Relaxed structures: BaGaTaO5

In BaGaTaO5, one Ga atom in 4 was replaced by Cd or Pb. All runs used one cell of 32 atoms, in which the atoms and the lattice relaxed.

BaGaTaO5 (C2/c), relaxed in BEEF-vdW (VASP):
{"group": "C2/c", "cell": {"a": 7.182, "b": 9.573, "c": 7.649, "beta": 114.2}, "sites": [["Ba", "4e", 0, 0.3306, 0.25], ["Ga", "4e", 0, 0.3107, 0.75], ["O", "4e", 0, 0.0535, 0.25], ["O", "8f", 0.0884, 0.1969, 0.5979], ["O", "8f", 0.2078, 0.4343, 0.9055], ["Ta", "4a", 0, 0, 0]]}

BaGaTaO5 (C2/c), relaxed in r2SCAN+rVV10 (our DFT code):
{"group": "C2/c", "cell": {"a": 7.026, "b": 9.431, "c": 7.52, "beta": 113.42}, "sites": [["Ba", "4e", 0, 0.3324, 0.25], ["Ga", "4e", 0, 0.3106, 0.75], ["O", "4e", 0, 0.0554, 0.25], ["O", "8f", 0.0902, 0.1966, 0.599], ["O", "8f", 0.2065, 0.4319, 0.9095], ["Ta", "4a", 0, 0, 0]]}

BaGaTaO5 (C2/c), relaxed in r2SCAN0 (our DFT code):
{"group": "C2/c", "cell": {"a": 7.055, "b": 9.413, "c": 7.518, "beta": 114.01}, "sites": [["Ba", "4e", 0, 0.3316, 0.25], ["Ga", "4e", 0, 0.3104, 0.75], ["O", "4e", 0, 0.0545, 0.25], ["O", "8f", 0.0882, 0.1964, 0.5994], ["O", "8f", 0.2077, 0.4322, 0.9051], ["Ta", "4a", 0, 0, 0]]}

Cd substituting for Ga in BaGaTaO5 (C2/c), 1 in 4, spin-polarized, relaxed in r2SCAN (our DFT code):
32
Lattice="7.1333 0 0.025 -0.4434 -4.7856 -6.9951 -0.4434 4.7856 -6.9951" pbc="T T T"
O 5.421 -0.471 -12.216
O 2.878 -0.646 -11.207
O 4.393 1.887 -11.129
Ta 4.645 -0.01 -10.48
O 6.465 0.416 -9.971
O 4.963 -1.884 -9.802
Ga 3.904 -2.944 -8.728
Ba 0.337 -1.667 -8.741
O 3.904 0.53 -8.728
Cd 0.337 1.846 -8.741
Ba 3.904 3.215 -8.728
O 4.913 -4.082 -7.658
O 2.845 -1.884 -7.654
O 1.343 0.416 -7.485
O 6.18 3.003 -7.5
Ta 6.663 -4.773 -6.975
Ta 3.163 -0.01 -6.977
O -0.126 -2.899 -6.278
O 3.415 1.887 -6.327
O 1.307 4.138 -6.323
O 4.93 -0.646 -6.249
Ba 2.362 -3.148 -5.269
Ga 2.318 2.962 -5.267
Ga 5.933 -1.823 -5.194
O 2.387 -0.471 -5.24
Ba 5.889 1.637 -5.192
O -0.189 -0.647 -4.163
O 1.244 1.886 -4.208
Ta 1.589 0.013 -3.486
O 2.071 -1.783 -2.961
O 3.339 0.704 -2.803
O 0.781 0.462 -1.746

Cd substituting for Ga in BaGaTaO5 (C2/c), 1 in 4, spin-polarized, relaxed in PBEsol (our DFT code):
32
Lattice="7.1301 0 0.0039 -0.4226 -4.7656 -6.97 -0.4226 4.7656 -6.97" pbc="T T T"
O 5.448 -0.47 -12.198
O 2.916 -0.629 -11.179
O 4.42 1.891 -11.095
Ta 4.685 -0.007 -10.454
O 6.498 0.4 -9.942
O 5 -1.886 -9.79
Ga 3.928 -2.932 -8.71
Ba 0.363 -1.666 -8.712
O 3.928 0.528 -8.71
Cd 0.363 1.833 -8.712
Ba 3.928 3.189 -8.71
O 4.935 -4.084 -7.654
O 2.856 -1.886 -7.63
O 1.358 0.4 -7.478
O 6.2 2.975 -7.497
Ta 6.681 -4.754 -6.968
Ta 3.171 -0.007 -6.966
O -0.1 -2.879 -6.263
O 3.436 1.891 -6.325
O 1.322 4.139 -6.295
O 4.94 -0.629 -6.241
Ga 2.335 2.954 -5.253
Ba 2.375 -3.123 -5.248
Ga 5.943 -1.811 -5.197
O 2.408 -0.47 -5.222
Ba 5.904 1.642 -5.202
O -0.173 -0.626 -4.159
O 1.249 1.887 -4.191
Ta 1.598 0.011 -3.482
O 2.079 -1.791 -2.953
O 3.344 0.682 -2.797
O 0.786 0.465 -1.742

Cd substituting for Ga in BaGaTaO5 (C2/c), 1 in 4, spin-polarized, relaxed in BEEF-vdW (VASP):
32
Lattice="7.2441 0 0.0073 -0.4327 -4.8544 -7.063 -0.4327 4.8544 -7.063" pbc="T T T"
O 5.512 -0.468 -12.364
O 2.952 -0.638 -11.328
O 4.497 1.917 -11.239
Ta 4.758 -0.008 -10.593
O 6.574 0.393 -10.064
O 5.061 -1.916 -9.925
Ga 3.987 -2.982 -8.824
Ba 0.365 -1.705 -8.828
O 3.987 0.524 -8.824
Cd 0.365 1.871 -8.828
Ba 3.987 3.25 -8.824
O 5.017 -4.155 -7.761
O 2.912 -1.916 -7.724
O 1.399 0.393 -7.584
O 6.296 3.055 -7.59
Ta 6.78 -4.843 -7.06
Ta 3.216 -0.008 -7.055
O 3.477 1.917 -6.41
O 1.328 4.215 -6.373
O -0.111 -2.941 -6.345
O 5.021 -0.638 -6.321
Ba 2.414 -3.183 -5.322
Ga 6.036 -1.847 -5.267
O 2.461 -0.468 -5.285
Ba 5.992 1.671 -5.263
Ga 2.37 3.008 -5.318
O -0.166 -0.639 -4.22
O 1.273 1.914 -4.248
Ta 1.626 0.012 -3.526
O 2.11 -1.8 -2.995
O 3.389 0.699 -2.824
O 0.797 0.463 -1.765

Cd substituting for Ga in BaGaTaO5 (C2/c), 1 in 4, spin-polarized, relaxed in r2SCAN+rVV10 (our DFT code):
32
Lattice="7.06 0 0.0529 -0.4662 -4.7746 -6.9863 -0.4662 4.7746 -6.9863" pbc="T T T"
O 5.322 -0.481 -12.175
O 2.792 -0.656 -11.155
O 4.293 1.881 -11.095
Ta 4.555 -0.01 -10.444
O -0.664 0.42 -10.031
O 4.889 -1.869 -9.757
Ga 3.83 -2.94 -8.7
Ba 0.3 -1.653 -8.726
O 3.83 0.548 -8.7
Cd 0.3 1.824 -8.726
Ba 3.83 3.218 -8.7
O 4.812 -4.068 -7.599
O 2.771 -1.869 -7.643
O 6.085 2.997 -7.467
O 1.263 0.42 -7.421
Ta 3.104 -0.01 -6.955
Ta 6.571 -4.761 -6.937
O -0.136 -2.894 -6.271
O 3.367 1.881 -6.305
O 1.29 4.122 -6.333
O 4.867 -0.656 -6.245
Ba 2.319 -3.149 -5.252
Ga 2.273 2.955 -5.25
Ga 5.853 -1.82 -5.163
O 2.337 -0.481 -5.225
Ba 5.806 1.625 -5.161
O 1.202 1.881 -4.195
O -0.225 -0.653 -4.133
Ta 1.555 0.013 -3.476
O 2.041 -1.777 -2.946
O 3.314 0.707 -2.814
O 0.766 0.48 -1.74

Cd substituting for Ga in BaGaTaO5 (C2/c), 1 in 4, spin-polarized, relaxed in r2SCAN0 (our DFT code):
32
Lattice="7.1008 0 0.0213 -0.438 -4.7736 -6.9198 -0.438 4.7736 -6.9198" pbc="T T T"
O 5.445 -0.466 -12.051
O 2.867 -0.653 -11.091
O 4.384 1.865 -11.018
Ta 4.579 -0.031 -10.391
O -0.609 0.42 -9.904
O 4.936 -1.863 -9.687
Ga 3.891 -2.947 -8.636
Ba 0.34 -1.683 -8.647
O 3.891 0.539 -8.636
Cd 0.34 1.859 -8.647
Ba 3.891 3.214 -8.636
O 4.895 -4.064 -7.568
O 2.845 -1.863 -7.586
O 1.29 0.42 -7.39
O 6.154 3.012 -7.425
Ta 6.636 -4.763 -6.894
Ta 3.202 -0.031 -6.882
O 3.397 1.865 -6.255
O 1.322 4.123 -6.275
O -0.121 -2.891 -6.206
O 4.915 -0.653 -6.182
Ba 2.341 -3.134 -5.216
O 2.336 -0.466 -5.222
Ga 2.296 2.948 -5.227
Ga 5.923 -1.826 -5.126
Ba 5.878 1.639 -5.137
O 1.239 1.882 -4.169
O -0.203 -0.65 -4.099
Ta 1.583 0.011 -3.459
O 2.065 -1.762 -2.928
O 3.324 0.71 -2.785
O 0.778 0.466 -1.727

Cd substituting for Ga in BaGaTaO5 (C2/c), 1 in 4, spin-polarized, relaxed in HSE06 (our DFT code):
32
Lattice="7.241 0 -0.0506 -0.376 -4.7836 -6.9773 -0.376 4.7836 -6.9773" pbc="T T T"
O 5.699 -0.46 -12.225
O 3.006 -0.611 -11.22
O 4.582 1.867 -11.215
Ta 4.815 -0.05 -10.614
O 5.082 -1.92 -9.894
O 6.369 0.448 -9.624
Ga 4.056 -2.951 -8.753
O 4.056 0.515 -8.753
Ba 4.056 3.194 -8.753
Ba 0.435 -1.654 -8.728
Cd 0.435 1.928 -8.728
O 1.742 0.448 -7.882
O 5.115 -4.104 -7.745
O 3.029 -1.92 -7.612
O 6.355 3.007 -7.527
Ta 3.297 -0.05 -6.893
O -0.066 -2.892 -6.269
O 5.106 -0.611 -6.286
O 3.53 1.867 -6.291
O 1.385 4.138 -6.319
Ba 2.442 -3.138 -5.29
Ga 6.089 -1.825 -5.255
O 2.412 -0.46 -5.282
Ga 2.399 2.959 -5.274
Ba 6.046 1.646 -5.239
O -0.138 -0.645 -4.16
O 1.313 1.891 -4.21
Ta 1.639 0.011 -3.482
O 2.133 -1.777 -3.002
O 3.373 0.679 -2.784
O 0.811 0.458 -1.751
Ta 7.224 0.011 -0.07

Pb substituting for Ga in BaGaTaO5 (C2/c), 1 in 4, spin-polarized, relaxed in r2SCAN (our DFT code):
32
Lattice="7.1307 0 0.0401 -0.4581 -4.8009 -7.0028 -0.4581 4.8009 -7.0028" pbc="T T T"
O 5.329 -0.47 -12.241
O 2.823 -0.645 -11.173
O 4.402 1.902 -11.125
Ta 4.604 -0.005 -10.485
O 6.463 0.366 -9.976
O 4.937 -1.871 -9.797
Ga 3.884 -2.94 -8.728
Ba 0.319 -1.728 -8.749
O 3.884 0.562 -8.728
Pb 0.319 1.828 -8.749
Ba 3.884 3.257 -8.728
O 4.901 -4.065 -7.655
O 2.831 -1.871 -7.66
O 1.305 0.366 -7.481
O 6.112 2.995 -7.442
Ta 3.164 -0.005 -6.972
Ta 6.636 -4.763 -6.918
O -0.12 -2.915 -6.276
O 4.945 -0.645 -6.284
O 3.366 1.902 -6.332
O 1.284 4.149 -6.326
Ba 2.413 -3.156 -5.33
Ga 2.295 2.994 -5.257
Ga 5.932 -1.807 -5.197
O 2.439 -0.47 -5.216
Ba 5.813 1.645 -5.124
O -0.188 -0.652 -4.168
O 1.216 1.886 -4.219
Ta 1.59 0.038 -3.536
O 2.114 -1.805 -3.012
O 3.326 0.735 -2.799
O 0.777 0.387 -1.746

Pb substituting for Ga in BaGaTaO5 (C2/c), 1 in 4, spin-polarized, relaxed in PBEsol (our DFT code):
32
Lattice="7.1275 0 0.0191 -0.4373 -4.778 -6.9859 -0.4373 4.778 -6.9859" pbc="T T T"
O 5.378 -0.468 -12.222
O 2.863 -0.625 -11.164
O 4.429 1.902 -11.105
Ta 4.635 -0.003 -10.473
O 6.494 0.349 -9.957
O 4.972 -1.873 -9.795
Ga 3.908 -2.932 -8.72
Ba 0.344 -1.729 -8.73
O 3.908 0.562 -8.72
Pb 0.344 1.827 -8.73
Ba 3.908 3.231 -8.72
O 4.92 -4.067 -7.653
O 2.844 -1.873 -7.646
O 1.322 0.349 -7.484
O 6.121 2.967 -7.43
Ta 3.182 -0.003 -6.968
Ta 6.655 -4.742 -6.922
O -0.096 -2.89 -6.268
O 4.954 -0.625 -6.276
O 3.387 1.902 -6.336
O 1.308 4.147 -6.32
Ba 2.427 -3.131 -5.326
Ga 2.309 2.984 -5.253
Ga 5.944 -1.794 -5.202
O 2.438 -0.468 -5.219
Ba 5.826 1.647 -5.129
O -0.182 -0.631 -4.154
O 1.222 1.888 -4.206
Ta 1.599 0.036 -3.533
O 2.133 -1.811 -3.025
O 3.333 0.712 -2.802
O 0.782 0.383 -1.744

Pb substituting for Ga in BaGaTaO5 (C2/c), 1 in 4, spin-polarized, relaxed in BEEF-vdW (VASP):
32
Lattice="7.244 0 0.0213 -0.4465 -4.8657 -7.0675 -0.4465 4.8657 -7.0675" pbc="T T T"
O 5.448 -0.466 -12.372
O 2.901 -0.632 -11.295
O 4.502 1.928 -11.233
Ta 4.705 -0.006 -10.598
O 6.579 0.347 -10.077
O 5.036 -1.903 -9.917
Ga 3.969 -2.983 -8.821
Ba 0.347 -1.76 -8.832
O 3.969 0.553 -8.821
Pb 0.347 1.851 -8.832
Ba 3.969 3.29 -8.821
O 5.004 -4.141 -7.749
O 2.903 -1.903 -7.725
O 1.36 0.347 -7.565
O 6.228 3.043 -7.527
Ta 6.758 -4.826 -7.005
Ta 3.234 -0.006 -7.044
O 3.437 1.928 -6.41
O 1.313 4.22 -6.386
O -0.11 -2.952 -6.342
O 5.038 -0.632 -6.347
Ba 2.455 -3.189 -5.381
Ga 6.037 -1.828 -5.261
O 2.49 -0.466 -5.27
Ga 2.348 3.038 -5.314
Ba 5.93 1.676 -5.194
O 1.251 1.913 -4.254
O -0.171 -0.646 -4.21
Ta 1.628 0.04 -3.57
O 2.158 -1.823 -3.048
O 3.381 0.725 -2.825
O 0.794 0.398 -1.764

Pb substituting for Ga in BaGaTaO5 (C2/c), 1 in 4, spin-polarized, relaxed in r2SCAN+rVV10 (our DFT code):
32
Lattice="7.0526 0 0.0759 -0.4882 -4.7867 -7.0047 -0.4882 4.7867 -7.0047" pbc="T T T"
O 5.197 -0.483 -12.219
O 2.714 -0.65 -11.127
O 4.288 1.897 -11.102
Ta 4.501 -0.004 -10.461
O -0.681 0.369 -10.07
O 4.849 -1.86 -9.768
Ga 3.798 -2.933 -8.708
Ba 0.271 -1.713 -8.746
O 3.798 0.575 -8.708
Pb 0.271 1.806 -8.746
Ba 3.798 3.259 -8.708
O 4.787 -4.046 -7.604
O 2.746 -1.86 -7.649
O 1.223 0.369 -7.423
O 6.005 2.986 -7.414
Ta 3.094 -0.004 -6.956
Ta 6.53 -4.749 -6.884
O -0.137 -2.908 -6.278
O 4.881 -0.65 -6.29
O 3.308 1.897 -6.315
O 1.258 4.133 -6.341
Ba 2.364 -3.157 -5.318
Ga 5.841 -1.798 -5.17
O 2.399 -0.483 -5.198
Ga 2.243 2.988 -5.242
Ba 5.72 1.63 -5.095
O 1.168 1.878 -4.21
O -0.227 -0.654 -4.147
Ta 1.554 0.038 -3.528
O 2.078 -1.801 -2.999
O 3.296 0.74 -2.809
O 0.76 0.398 -1.742

Pb substituting for Ga in BaGaTaO5 (C2/c), 1 in 4, spin-polarized, relaxed in r2SCAN0 (our DFT code):
32
Lattice="7.1103 0 0.0283 -0.4455 -4.7753 -6.9566 -0.4455 4.7753 -6.9566" pbc="T T T"
O 5.34 -0.469 -12.167
O 2.842 -0.644 -11.114
O 4.413 1.89 -11.064
Ta 4.611 -0.005 -10.423
O 6.448 0.377 -9.892
O 4.933 -1.859 -9.739
Ga 3.887 -2.925 -8.678
Ba 0.332 -1.718 -8.692
O 3.887 0.558 -8.678
Pb 0.332 1.828 -8.692
Ba 3.887 3.236 -8.678
O 4.906 -4.044 -7.622
O 2.841 -1.859 -7.617
O 1.326 0.377 -7.464
O 6.115 2.977 -7.408
Ta 6.627 -4.739 -6.882
Ta 3.164 -0.005 -6.933
O 3.362 1.89 -6.292
O 1.283 4.123 -6.278
O -0.117 -2.902 -6.234
O 4.932 -0.644 -6.242
Ba 2.414 -3.139 -5.298
Ga 5.922 -1.798 -5.174
O 2.434 -0.469 -5.189
Ga 2.298 2.977 -5.225
Ba 5.806 1.637 -5.101
O -0.174 -0.652 -4.15
O 1.226 1.874 -4.194
Ta 1.593 0.036 -3.517
O 2.105 -1.798 -2.991
O 3.313 0.731 -2.777
O 0.777 0.382 -1.736

Pb substituting for Ga in BaGaTaO5 (C2/c), 1 in 4, spin-polarized, relaxed in HSE06 (our DFT code):
32
Lattice="7.189 0 -0.0046 -0.4181 -4.793 -6.9698 -0.4181 4.793 -6.9698" pbc="T T T"
O 5.467 -0.461 -12.215
O 2.94 -0.626 -11.175
O 4.518 1.901 -11.104
Ta 4.709 -0.005 -10.468
O 6.547 0.364 -9.907
O 5.023 -1.877 -9.794
Ga 3.971 -2.94 -8.715
Ba 0.376 -1.733 -8.713
O 3.971 0.547 -8.715
Pb 0.376 1.841 -8.713
Ba 3.971 3.235 -8.715
O 5.009 -4.079 -7.681
O 2.918 -1.877 -7.636
O 1.394 0.364 -7.523
O 6.219 2.983 -7.451
Ta 3.232 -0.005 -6.962
Ta 6.732 -4.756 -6.931
O -0.098 -2.905 -6.253
O 5.001 -0.626 -6.255
O 3.423 1.901 -6.327
O 1.315 4.152 -6.285
Ba 2.457 -3.139 -5.318
Ga 6.011 -1.802 -5.211
O 2.474 -0.461 -5.215
Ga 2.348 2.991 -5.25
Ba 5.902 1.654 -5.143
O -0.144 -0.641 -4.171
O 1.268 1.888 -4.203
Ta 1.628 0.037 -3.53
O 2.14 -1.81 -3.009
O 3.351 0.714 -2.78
O 0.794 0.382 -1.743
